Relaxed structures: In2Sb4Se4Te5

The amount of Ge in a sheet of In2Sb4Se4Te5 was varied, by putting it in place of one Sb atom (site 3 of 4) in cells of 30 and 15 atoms. In each cell the atoms and the in-plane lattice relaxed.

Ge substituting for Sb (site 3 of 4) in a sheet of In2Sb4Se4Te5, 12.5% Ge, relaxed in r2SCAN:
30
Lattice="-11.1849 -0.036 0 1.5536 -8.0991 0 0 0 20.243" pbc="T T F"
Te -4.694 -7.204 6.476
Te -5.544 -3.151 6.496
Se -1.604 -4.437 6.67
Se -2.344 -0.527 6.685
Se -9.369 -1.793 6.837
Se -8.547 -5.822 6.857
Sb -3.82 -4.919 8.027
Sb -4.609 -0.895 8.072
Sb -0.801 -2.237 8.186
Sb -7.256 -7.695 8.394
Sb 0.15 -6.264 8.356
Sb -8.037 -3.626 8.396
Se -9.581 -8.096 9.95
Se -10.363 -4.117 9.97
Te -2.231 -6.724 10.183
Te -3.07 -2.683 10.176
Se -6.968 -1.311 10.224
Se -6.272 -5.396 10.264
Sb -8.898 -5.889 11.976
In -5.904 -3.194 12.024
Ge -9.717 -1.859 12.048
In -5.134 -7.301 12.051
In -1.832 -4.549 12.224
In -2.604 -0.501 12.227
Te -0.05 -6.306 13.631
Te -4.256 -5.007 13.595
Te -0.795 -2.255 13.557
Te -4.999 -0.953 13.637
Te -7.471 -7.799 13.662
Te -8.258 -3.603 13.653

Ge substituting for Sb (site 3 of 4) in a sheet of In2Sb4Se4Te5, 12.5% Ge, relaxed in PBEsol:
30
Lattice="-10.8806 0.0087 0 1.5436 -8.0704 0 0 0 20.243" pbc="T T F"
Te -4.751 -7.187 6.559
Te -5.549 -3.145 6.554
Se -1.545 -4.47 6.751
Se -2.316 -0.453 6.764
Se -8.462 -5.803 6.886
Se -9.245 -1.773 6.869
Sb -3.828 -4.908 8.183
Sb -4.622 -0.894 8.215
Sb 0.037 -6.266 8.306
Sb -0.758 -2.223 8.271
Sb -7.044 -7.625 8.43
Sb -7.829 -3.588 8.432
Se -6.104 -5.353 10.129
Se 0.657 -4.037 10.114
Se -6.896 -1.315 10.136
Se -0.1 -0.041 10.107
Te -2.321 -6.714 10.219
Te -3.097 -2.683 10.208
Sb -8.567 -5.822 11.896
Ge -9.356 -1.803 11.863
In -4.747 -7.202 11.987
In -5.522 -3.125 11.984
In -1.537 -4.472 12.144
In -2.282 -0.444 12.126
Te -7.099 -7.736 13.509
Te -7.896 -3.516 13.511
Te -3.966 -4.94 13.56
Te -0.598 -2.21 13.555
Te -4.691 -0.895 13.576
Te 0.09 -6.257 13.656

Ge substituting for Sb (site 3 of 4) in a sheet of In2Sb4Se4Te5, 25% Ge, relaxed in r2SCAN:
15
Lattice="-11.1742 -0.0582 0 0.7678 -4.0128 0 0 0 20.243" pbc="T T F"
Te -5.508 -3.134 6.48
Se -9.422 -1.803 6.839
Se -2.258 -0.433 6.777
Sb -4.698 -0.899 8.139
Sb -0.723 -2.218 8.306
Sb -8.05 -3.621 8.373
Se -10.288 -4.05 10.059
Se -6.956 -1.33 10.131
Te -3.028 -2.659 10.244
In -5.844 -3.199 11.94
Ge -9.79 -1.871 12.008
In -2.621 -0.501 12.276
Te -8.246 -3.656 13.457
Te -0.768 -2.226 13.601
Te -5.049 -0.966 13.62

Ge substituting for Sb (site 3 of 4) in a sheet of In2Sb4Se4Te5, 25% Ge, relaxed in PBEsol:
15
Lattice="-10.8715 -0.0049 0 0.7661 -4.0042 0 0 0 20.243" pbc="T T F"
Te -5.531 -3.134 6.542
Se -2.258 -0.432 6.792
Se -9.243 -1.769 6.878
Sb -4.642 -0.888 8.212
Sb -0.717 -2.213 8.307
Sb -7.812 -3.57 8.443
Se -6.891 -1.319 10.124
Te -3.078 -2.664 10.239
Se -0.038 -0.007 10.15
Ge -9.383 -1.796 11.853
In -5.51 -3.129 11.98
In -2.351 -0.45 12.186
Te -7.934 -3.594 13.371
Te -0.597 -2.19 13.555
Te -4.754 -0.909 13.62
